Relaxed structures: Cr4InGeC2

One point defect at a time was put into Cr4InGeC2: Ge vacancy; In interstitial. The perfect cell has 32 atoms. Its lattice was held, and the atoms relaxed.

A neutral Ge vacancy in Cr4InGeC2 (P-6m2), 32-atom cell, spin-polarized, relaxed in r2SCAN:
{"group": "P-6m2", "cell": {"a": 5.879, "c": 12.458}, "sites": [["C", "2i", "2/3", "1/3", 0.2595], ["C", "6n", 0.1669, 0.3337, 0.2624], ["Cr", "2g", 0, 0, 0.1814], ["Cr", "2h", "1/3", "2/3", 0.3455], ["Cr", "6n", 0.0021, 0.501, 0.178], ["Cr", "6n", 0.3383, 0.1691, 0.3483], ["Ge", "3k", 0.001, 0.5005, 0.5], ["In", "1c", "1/3", "2/3", 0], ["In", "3j", 0.3323, 0.1661, 0]]}

A neutral Ge vacancy in Cr4InGeC2 (P-6m2), 32-atom cell, spin-polarized, relaxed in PBEsol:
{"group": "P-6m2", "cell": {"a": 5.844, "c": 12.412}, "sites": [["C", "2i", "2/3", "1/3", 0.2622], ["C", "6n", 0.1657, 0.3314, 0.2645], ["Cr", "2g", 0, 0, 0.1857], ["Cr", "2h", "1/3", "2/3", 0.3465], ["Cr", "6n", 0.003, 0.5015, 0.1835], ["Cr", "6n", 0.3422, 0.1711, 0.3456], ["Ge", "3k", 0.0003, 0.5002, 0.5], ["In", "1c", "1/3", "2/3", 0], ["In", "3j", 0.3332, 0.1666, 0]]}

A neutral In interstitial in Cr4InGeC2 (P-6m2), 32-atom cell, spin-polarized, relaxed in r2SCAN (doubtful):
33
Lattice="5.8792 0 0 -2.9396 5.0915 0 0 0 12.4577" pbc="T T T"
In 2.964 4.956 0.151
Cr -0.579 3.607 1.415
In 2.869 1.616 1.995
Cr -0.079 1.523 2.435
Cr 1.475 4.215 2.435
Cr -1.82 4.324 2.621
C -0.117 3.34 3.386
C 4.362 0.754 3.49
C 1.297 0.836 3.617
C 2.759 3.368 3.617
Cr 4.288 2.482 4.423
Cr -0.111 5.046 4.423
Cr 1.329 2.505 4.503
Cr 2.78 5.062 4.702
Ge 2.844 1.631 6.345
Ge -1.506 4.142 6.347
Ge -0.123 1.725 6.364
Ge 1.279 4.153 6.364
Cr 1.36 2.487 8.14
Cr 2.843 5.025 8.052
Cr 4.332 2.48 8.153
Cr -0.088 5.008 8.153
C 1.371 0.771 9.114
C 4.329 0.773 9.137
C 2.852 3.336 9.114
C -0.081 3.319 9.204
Cr 2.828 1.64 10.024
Cr -0.066 1.582 10.11
Cr -1.581 4.186 10.096
Cr 1.431 4.174 10.11
In 2.9 0.036 12.05
In 4.253 2.38 12.05
In 1.288 2.529 12.309

A neutral In interstitial in Cr4InGeC2 (P-6m2), 32-atom cell, spin-polarized, relaxed in PBEsol (doubtful: the result may have an error that comes from the set-up or the analysis):
33
Lattice="5.8441 0 0 -2.922 5.0611 0 0 0 12.412" pbc="T T T"
In 2.906 4.949 0.187
Cr -0.499 3.541 1.431
In 2.874 1.594 1.955
Cr -0.055 1.503 2.516
Cr 1.488 4.175 2.516
Cr -1.766 4.272 2.674
C -0.109 3.316 3.4
C 4.326 0.755 3.469
C 1.347 0.831 3.608
C 2.771 3.298 3.608
Cr 4.275 2.434 4.432
Cr -0.075 5.021 4.432
Cr 1.316 2.493 4.518
Cr 2.764 5.031 4.637
Ge 2.827 1.621 6.302
Ge -0.154 1.691 6.317
Ge -1.518 4.129 6.298
Ge 1.276 4.167 6.317
Cr 2.807 5.006 8.043
Cr 1.322 2.49 8.084
Cr 4.3 2.477 8.125
Cr -0.1 4.978 8.125
C 1.348 0.781 9.057
C 4.282 0.781 9.114
C 2.815 3.322 9.057
C -0.103 3.312 9.182
Cr -0.071 1.573 10.046
Cr 2.78 1.648 9.993
Cr -1.617 4.187 10.035
Cr 1.419 4.154 10.046
In 2.866 0.015 11.975
In 4.237 2.39 11.975
In 1.292 2.507 12.192
